Relaxed structures: BaTl2Te4

In BaTl2Te4, every Te atom was replaced by S or Se. Each began in the structure of BaTl2Te4, and the atoms and the lattice relaxed within its symmetry.

BaTl2Te4 (Cccm), relaxed in r2SCAN (our DFT code):
{"group": "Cccm", "cell": {"a": 7.331, "b": 12.209, "c": 12.417}, "sites": [["Ba", "4a", 0, 0, 0.25], ["Te", "8k", 0.25, 0.25, 0.3185], ["Te", "8l", 0.2215, 0.0683, 0], ["Tl", "8l", 0.0027, 0.2696, 0.5]]}

BaTl2Te4 (Cccm), relaxed in r2SCAN-L (VASP):
{"group": "Cccm", "cell": {"a": 7.354, "b": 12.155, "c": 12.378}, "sites": [["Ba", "4a", 0, 0, 0.25], ["Te", "8k", 0.25, 0.25, 0.3161], ["Te", "8l", 0.2195, 0.0661, 0], ["Tl", "8l", 0.0032, 0.2713, 0.5]]}

BaTl2Te4 (Cccm), relaxed in TM (VASP):
{"group": "Cccm", "cell": {"a": 7.162, "b": 12.011, "c": 12.152}, "sites": [["Ba", "4a", 0, 0, 0.25], ["Te", "8k", 0.25, 0.25, 0.3121], ["Te", "8l", 0.2315, 0.0618, 0], ["Tl", "8l", 0.0019, 0.2629, 0.5]]}

BaTl2Te4 (Cccm), relaxed in rev-vdW-DF2 (CP2K):
{"group": "Cccm", "cell": {"a": 7.345, "b": 12.158, "c": 12.379}, "sites": [["Ba", "4a", 0, 0, 0.25], ["Te", "8k", 0.25, 0.25, 0.3127], ["Te", "8l", 0.2218, 0.0627, 0], ["Tl", "8l", 0.0032, 0.2689, 0.5]]}

BaTl2S4 (Cccm), relaxed in PBEsol (our DFT code):
{"group": "Cccm", "cell": {"a": 6.7, "b": 10.669, "c": 10.994}, "sites": [["Ba", "4a", 0, 0, 0.25], ["S", "8k", 0.25, 0.25, 0.3256], ["S", "8l", 0.2099, 0.0737, 0], ["Tl", "8l", 0.0041, 0.2857, 0.5]]}

BaTl2S4 (Cccm), relaxed in HSE06 (our DFT code):
{"group": "Cccm", "cell": {"a": 6.754, "b": 10.93, "c": 11.142}, "sites": [["Ba", "4a", 0, 0, 0.25], ["S", "8k", 0.25, 0.25, 0.3306], ["S", "8l", 0.2129, 0.0795, 0], ["Tl", "8l", 0.0035, 0.284, 0.5]]}

BaTl2Se4 (Cccm), relaxed in PBEsol (our DFT code):
{"group": "Cccm", "cell": {"a": 6.887, "b": 11.123, "c": 11.461}, "sites": [["Ba", "4a", 0, 0, 0.25], ["Se", "8k", 0.25, 0.25, 0.3205], ["Se", "8l", 0.2111, 0.069, 0], ["Tl", "8l", 0.0038, 0.2799, 0.5]]}

BaTl2Se4 (Cccm), relaxed in TM (VASP):
{"group": "Cccm", "cell": {"a": 6.898, "b": 11.206, "c": 11.425}, "sites": [["Ba", "4a", 0, 0, 0.25], ["Se", "8k", 0.25, 0.25, 0.319], ["Se", "8l", 0.2205, 0.0685, 0], ["Tl", "8l", 0.0034, 0.2744, 0.5]]}

BaTl2Se4 (Cccm), relaxed in HSE06 (our DFT code):
{"group": "Cccm", "cell": {"a": 6.966, "b": 11.393, "c": 11.628}, "sites": [["Ba", "4a", 0, 0, 0.25], ["Se", "8k", 0.25, 0.25, 0.3263], ["Se", "8l", 0.2143, 0.0756, 0], ["Tl", "8l", 0.0031, 0.2785, 0.5]]}

BaTl2Se4 (Cccm), relaxed in rev-vdW-DF2 (CP2K):
{"group": "Cccm", "cell": {"a": 7.024, "b": 11.342, "c": 11.695}, "sites": [["Ba", "4a", 0, 0, 0.25], ["Se", "8k", 0.25, 0.25, 0.3201], ["Se", "8l", 0.2104, 0.0693, 0], ["Tl", "8l", 0.0046, 0.2814, 0.5]]}
